Relaxed structures: Ag4CuAl5

A uniaxial stress strained Ag4CuAl5 along [0001]. Positive strain is tensile. Indices refer to the conventional cell of the ordered crystal (P-6m2). The atoms and the rest of the lattice relaxed, so that the only stress is the imposed one.

Ag4CuAl5 (P-6m2), -0.75% uniaxial strain along [0001], relaxed in PBEsol (GPAW):
{"group": "P-6m2", "cell": {"a": 2.908, "c": 21.361}, "sites": [["Ag", "2i", "2/3", "1/3", 0.1923], ["Ag", "2i", "2/3", "1/3", 0.3975], ["Al", "1b", 0, 0, 0.5], ["Al", "2g", 0, 0, 0.0896], ["Al", "2g", 0, 0, 0.295], ["Cu", "1e", "2/3", "1/3", 0]]}

Ag4CuAl5 (P-6m2), -1.5% uniaxial strain along [0001], relaxed in PBEsol (GPAW):
{"group": "P-6m2", "cell": {"a": 2.915, "c": 21.199}, "sites": [["Ag", "2i", "2/3", "1/3", 0.1923], ["Ag", "2i", "2/3", "1/3", 0.3975], ["Al", "1b", 0, 0, 0.5], ["Al", "2g", 0, 0, 0.0895], ["Al", "2g", 0, 0, 0.2949], ["Cu", "1e", "2/3", "1/3", 0]]}

Ag4CuAl5 (P-6m2), -2.25% uniaxial strain along [0001], relaxed in PBEsol (GPAW):
{"group": "P-6m2", "cell": {"a": 2.922, "c": 21.038}, "sites": [["Ag", "2i", "2/3", "1/3", 0.1922], ["Ag", "2i", "2/3", "1/3", 0.3974], ["Al", "1b", 0, 0, 0.5], ["Al", "2g", 0, 0, 0.0893], ["Al", "2g", 0, 0, 0.2948], ["Cu", "1e", "2/3", "1/3", 0]]}

Ag4CuAl5 (P-6m2), -2.25% uniaxial strain along [0001], other dimensions held, relaxed in PBEsol (GPAW):
{"group": "P-6m2", "cell": {"a": 2.901, "c": 21.038}, "sites": [["Ag", "2i", "2/3", "1/3", 0.1923], ["Ag", "2i", "2/3", "1/3", 0.3974], ["Al", "1b", 0, 0, 0.5], ["Al", "2g", 0, 0, 0.0895], ["Al", "2g", 0, 0, 0.2949], ["Cu", "1e", "2/3", "1/3", 0]]}
